Computed properties of NbMoS4 (Pmn21)

This crystal was built from NbWO4 (Pmn21; itself made from NbO2 by substitution) by replacing W by Ti, then replacing O by S, then replacing Ti by Mo.

Method
r2SCAN: meta-GGA DFT (VASP), gave the structure
PBEsol: plane-wave DFT (VASP), relaxed for itself
PET-MAD-S 1.6: machine-learned potential, relaxed for itself

Computing times, on virtual CPUs of a shared server
Method | k-points | One run
r2SCAN (VASP) | 10×3×5 | not given
r2SCAN (GPAW) | 10×3×5 | 13 min on 8 CPUs
PBEsol (VASP) | 10×3×5 | not given
PET-MAD-S 1.6 | n/a | under 1 s on 1 CPU
One run is the wall time to compute the 12-atom cell from scratch, at fixed geometry with those k-points, plus any analysis of its bands, orbitals and charges, which differs between methods.

A machine-learned potential finds that this structure, once disturbed, distorts and gains at least 15 meV per atom. The density of states is a broadened average over interpolated bands, and can be 20% or more from the value at the Fermi level itself. The formation energy's elemental references include the S8 molecule.

Structure
Orthorhombic, Pmn21 (No. 31), with a = 3.286 Å, b = 11.133 Å, c = 6.126 Å
S 2a (0, 0.2596, 0.332), 2a (0, 0.7529, 0.342), 2a (0, 0.9933, 0.655), 2a (0, 0.4963, 0.673)
Nb 2a (0, 0.8697, 0.004)
Mo 2a (0, 0.3819, 0.993)

Properties
Method | Formation energy (eV/atom) | Volume per atom (Å³) | Bulk modulus (GPa) | Density of states within 0.4 eV of E_F (states/eV per atom)
r2SCAN | −0.834 | 18.67 | n/a | 0.58
PBEsol | −0.784 | 17.43 | n/a | 0.59
PET-MAD-S 1.6 | −0.879 | 18.76 | 86 | n/a

It has no band gap in r2SCAN, and the states at the Fermi level are mainly Mo d and Nb d. The tight-binding model GFN1-xTB disagrees on the density of states within 0.4 eV of E_F, giving 0.89 states/eV per atom.

Stability
At 0 K, PET-MAD-S 1.6 finds it unstable, with imaginary vibration in a supercell of 24 atoms (down to 192i cm⁻¹).